LiYHf2O6 (P4/mmm)

LiYHf2O6 was built from KYHf2O6 (P4/mmm; itself made from SrTiO3 by substitution) by replacing K by Li.

Method
We optimised the atoms and lattice with plane-wave PBE in VASP, keeping the symmetry. We then ran the hybrid HSE06@PBE (GPAW) and r2SCAN (VASP) on the result. For comparison we relaxed it with the machine-learned potential MACE-MPA-0.

Computing times, on virtual CPUs of a shared server
Method | k-points | One run
PBE (VASP) | 6×6×3 | not given
r2SCAN (VASP) | 6×6×3 | not given
HSE06@PBE (GPAW) | 3×3×2 | 1.9 min on 2 CPUs
MACE-MPA-0 | n/a | under 1 s on 1 CPU
One run is the wall time to compute the 10-atom cell from scratch, at fixed geometry with those k-points, plus any analysis of its bands, orbitals and charges, which differs between methods.

A machine-learned potential finds that this structure, once disturbed, distorts and gains at least 256 meV per atom. The HSE06@PBE k-mesh misses a band edge, which was reached by a step of 0.22 eV along the PBE bands.

Structure
{"space_group": "P4/mmm (No. 123)", "abc_angstrom": [4.033, 4.033, 8.226], "angles": [90, 90, 90], "sites": [["O", "4i", 0, 0.5, 0.211], ["O", "1c", 0.5, 0.5, 0], ["O", "1d", 0.5, 0.5, 0.5], ["Li", "1b", 0, 0, 0.5], ["Y", "1a", 0, 0, 0], ["Hf", "2h", 0.5, 0.5, 0.2508]]}

Properties
Property | Method and value
Band gap (eV) | PBE gives 3.05, HSE06@PBE gives 4.47, r2SCAN gives 3.65
Formation energy (eV/atom) | PBE gives −3.121, MACE-MPA-0 gives −3.262
Volume per atom (Å³) | PBE gives 13.38, MACE-MPA-0 gives 13.45
Bulk modulus (GPa) | MACE-MPA-0 gives 167
Harmonic-mean electron mass (m_e) | PBE gives 0.511

In PBE the gap is indirect; the valence edge is mainly O p; the conduction edge is mainly O s, Y s and Li s.

Stability
At 0 K, MACE-MPA-0 finds it unstable, with imaginary vibration at the zone centre (down to 258i cm⁻¹).